Crystal record: YLuSc2O6 (R3)

This crystal was derived from YSc3O6 (R3; itself made from Sc2O3 by substitution) by replacing 33.3% of the Sc by Lu in an ordered pattern.

Method
PBEsol: plane-wave DFT (VASP), gave the structure
HSEsol: hybrid DFT (VASP), at the PBEsol geometry
SevenNet-0: machine-learned potential, relaxed for itself
LAK: meta-GGA DFT (VASP), at the PBEsol geometry

Computing times, on virtual CPUs of a shared Intel Xeon server
Method | k-points | One run
PBEsol (VASP) | 6×6×6 | 4.6 min on 1 CPU
LAK (VASP) | 6×6×6 | 6 min on 4 CPUs
HSEsol (VASP) | 3×3×3 | 5.1 min on 6 CPUs
SevenNet-0 | n/a | under 1 s on 1 CPU
One run is the wall time to compute the 10-atom cell from scratch, at fixed geometry with those k-points, plus any analysis of its bands, orbitals and charges, which differs between methods.

Structure
data_YLuSc2O6
_symmetry_space_group_name_H-M 'R3'
_symmetry_Int_Tables_number 146
_cell_length_a 5.59
_cell_length_b 5.59
_cell_length_c 14.609
_cell_angle_alpha 90
_cell_angle_beta 90
_cell_angle_gamma 120
loop_
_atom_site_label
_atom_site_fract_x
_atom_site_fract_y
_atom_site_fract_z
O1 0.0359 0.6648 0.2582
O2 0.0658 0.3668 0.0727
Lu1 0 0 0.9953
Sc1 0 0 0.2996
Sc2 0 0 0.5009
Y1 0 0 0.7115

Y has 6 O at 2.18 to 2.41 Å; Lu has 6 O at 2.21 to 2.22 Å; Sc has 6 O at 2.07 to 2.23 Å.

Properties
Property | Method and value
Band gap (eV) | PBEsol gives 4.12, HSEsol gives 6.01, LAK gives 4.86
Formation energy (eV/atom) | PBEsol gives −3.558, SevenNet-0 gives −3.530
Volume per atom (Å³) | PBEsol gives 13.18, SevenNet-0 gives 13.61
Mean static permittivity | PBEsol gives 17.5
Bulk modulus (GPa) | SevenNet-0 gives 128
Harmonic-mean electron mass (m_e) | PBEsol gives 1.456
Long-wavelength refractive index | PBEsol gives 2.11
Shear modulus (GPa) | SevenNet-0 gives 67

In PBEsol the gap is nearly direct; the valence edge is mainly O p and Lu f; the conduction edge is mainly Sc d.

Stability
At 0 K, PBEsol finds no imaginary vibration at the zone centre. Its PBEsol energy of mixing from YSc3O6 and YLu3O6 in the R3 structure is +11 meV/atom.